Relaxed structures: KLaAs

Hydrostatic pressure was applied to KLaAs. The atoms and the lattice relaxed at each pressure.

KLaAs (Imm2), at 2 GPa, relaxed in r2SCAN (VASP):
{"group": "Imm2", "cell": {"a": 4.466, "b": 4.86, "c": 16.522}, "sites": [["As", "2b", 0, 0.5, 0.1331], ["As", "2b", 0, 0.5, 0.8665], ["K", "2a", 0, 0, 0.9948], ["K", "2b", 0, 0.5, 0.3232], ["La", "2a", 0, 0, 0.4956], ["La", "2b", 0, 0.5, 0.6868]]}

KLaAs (Imm2), at 2 GPa, relaxed in PBEsol (VASP):
{"group": "Imm2", "cell": {"a": 4.386, "b": 4.797, "c": 16.383}, "sites": [["As", "2a", 0, 0, 0.1324], ["As", "2a", 0, 0, 0.8668], ["K", "2a", 0, 0, 0.322], ["K", "2b", 0, 0.5, 0.9954], ["La", "2a", 0, 0, 0.6871], ["La", "2b", 0, 0.5, 0.4962]]}

KLaAs (Imm2), at 4 GPa, relaxed in r2SCAN (VASP):
{"group": "Imm2", "cell": {"a": 4.408, "b": 4.742, "c": 16.422}, "sites": [["As", "2b", 0, 0.5, 0.1338], ["As", "2b", 0, 0.5, 0.8661], ["K", "2a", 0, 0, 0.9953], ["K", "2b", 0, 0.5, 0.3231], ["La", "2a", 0, 0, 0.495], ["La", "2b", 0, 0.5, 0.6866]]}

KLaAs (Imm2), at 4 GPa, relaxed in PBEsol (VASP):
{"group": "Imm2", "cell": {"a": 4.329, "b": 4.679, "c": 16.292}, "sites": [["As", "2a", 0, 0, 0.1331], ["As", "2a", 0, 0, 0.8665], ["K", "2a", 0, 0, 0.3218], ["K", "2b", 0, 0.5, 0.9961], ["La", "2a", 0, 0, 0.687], ["La", "2b", 0, 0.5, 0.4955]]}

KLaAs (Imm2), at 6 GPa, relaxed in r2SCAN (VASP):
{"group": "Imm2", "cell": {"a": 4.357, "b": 4.647, "c": 16.335}, "sites": [["As", "2a", 0, 0, 0.1343], ["As", "2a", 0, 0, 0.8658], ["K", "2a", 0, 0, 0.3228], ["K", "2b", 0, 0.5, 0.9958], ["La", "2a", 0, 0, 0.6866], ["La", "2b", 0, 0.5, 0.4946]]}

KLaAs (Imm2), at 6 GPa, relaxed in PBEsol (VASP):
{"group": "Imm2", "cell": {"a": 4.281, "b": 4.583, "c": 16.208}, "sites": [["As", "2a", 0, 0, 0.1335], ["As", "2a", 0, 0, 0.8662], ["K", "2a", 0, 0, 0.3215], ["K", "2b", 0, 0.5, 0.9966], ["La", "2a", 0, 0, 0.687], ["La", "2b", 0, 0.5, 0.4951]]}
